Relaxed structures: Na2CO3

In Na2CO3, every Na atom was replaced by Li or Ag. Each began in the structure of Na2CO3, and the atoms and the lattice relaxed within its symmetry.

Li2CO3 (C2/m), unstable to distortion according to a learned potential, relaxed in r2SCAN (GPAW):
{"group": "C2/m", "cell": {"a": 8.409, "b": 4.905, "c": 5.338, "beta": 104.28}, "sites": [["C", "4i", 0.1638, 0.5, 0.2448], ["Li", "2a", 0, 0, 0], ["Li", "2c", 0, 0, 0.5], ["Li", "4i", 0.2006, 0.5, 0.7551], ["O", "4i", 0.2066, 0, 0.8432], ["O", "8j", 0.1006, 0.2728, 0.2904]]}

Ag2CO3 (C2/m), unstable to distortion according to a learned potential, relaxed in PBEsol (VASP):
{"group": "C2/m", "cell": {"a": 9.194, "b": 5.075, "c": 6.971, "beta": 111.37}, "sites": [["Ag", "2a", 0, 0, 0], ["Ag", "2c", 0, 0, 0.5], ["Ag", "4i", 0.1724, 0.5, 0.768], ["C", "4i", 0.1513, 0.5, 0.2522], ["O", "4i", 0.2281, 0, 0.8038], ["O", "8j", 0.0904, 0.2793, 0.2785]]}

Ag2CO3 (C2/m), unstable to distortion according to a learned potential, relaxed in PBE (SIESTA):
{"group": "C2/m", "cell": {"a": 9.247, "b": 5.24, "c": 7.107, "beta": 107.55}, "sites": [["Ag", "2a", 0, 0, 0], ["Ag", "2c", 0, 0, 0.5], ["Ag", "4i", 0.1687, 0.5, 0.7543], ["C", "4i", 0.1581, 0.5, 0.2503], ["O", "4i", 0.2164, 0, 0.8005], ["O", "8j", 0.095, 0.2836, 0.2752]]}

Ag2CO3 (C2/m), held on the lattice of Na2CO3, relaxed in PBE (SIESTA):
{"group": "C2/m", "cell": {"a": 8.953, "b": 5.339, "c": 6.154, "beta": 102.31}, "sites": [["Ag", "2a", 0, 0, 0], ["Ag", "2c", 0, 0, 0.5], ["Ag", "4i", 0.1588, 0.5, 0.7337], ["C", "4i", 0.1698, 0.5, 0.2476], ["O", "4i", 0.2164, 0, 0.8517], ["O", "8j", 0.1124, 0.2882, 0.2974]]}
